Relaxed structures: AlBN2

Hydrostatic pressure was applied to AlBN2. The atoms and the lattice relaxed at each pressure.

AlBN2 (R3m), at 2.5 GPa, relaxed in PBEsol (VASP):
{"group": "R3m", "cell": {"a": 2.837, "c": 13.978}, "sites": [["Al", "3a", 0, 0, 0.9994], ["B", "3a", 0, 0, 0.5043], ["N", "3a", 0, 0, 0.1335], ["N", "3a", 0, 0, 0.6127]]}

AlBN2 (R3m), at 2.5 GPa, relaxed in rev-vdW-DF2 (CP2K):
{"group": "R3m", "cell": {"a": 2.852, "c": 14.007}, "sites": [["Al", "3a", 0, 0, 0.9991], ["B", "3a", 0, 0, 0.5044], ["N", "3a", 0, 0, 0.1331], ["N", "3a", 0, 0, 0.6134]]}

AlBN2 (R3m), at 5 GPa, relaxed in PBEsol (VASP):
{"group": "R3m", "cell": {"a": 2.827, "c": 13.944}, "sites": [["Al", "3a", 0, 0, 0.0005], ["B", "3a", 0, 0, 0.4958], ["N", "3a", 0, 0, 0.3873], ["N", "3a", 0, 0, 0.8664]]}

AlBN2 (R3m), at 5 GPa, relaxed in rev-vdW-DF2 (CP2K):
{"group": "R3m", "cell": {"a": 2.842, "c": 13.97}, "sites": [["Al", "3a", 0, 0, 0.9992], ["B", "3a", 0, 0, 0.5043], ["N", "3a", 0, 0, 0.1331], ["N", "3a", 0, 0, 0.6133]]}

AlBN2 (R3m), at 10 GPa, relaxed in PBEsol (VASP):
{"group": "R3m", "cell": {"a": 2.808, "c": 13.878}, "sites": [["Al", "3a", 0, 0, 0.0003], ["B", "3a", 0, 0, 0.496], ["N", "3a", 0, 0, 0.3874], ["N", "3a", 0, 0, 0.8664]]}

AlBN2 (R3m), at 10 GPa, relaxed in rev-vdW-DF2 (CP2K):
{"group": "R3m", "cell": {"a": 2.822, "c": 13.899}, "sites": [["Al", "3a", 0, 0, 0.0006], ["B", "3a", 0, 0, 0.4959], ["N", "3a", 0, 0, 0.3867], ["N", "3a", 0, 0, 0.8668]]}
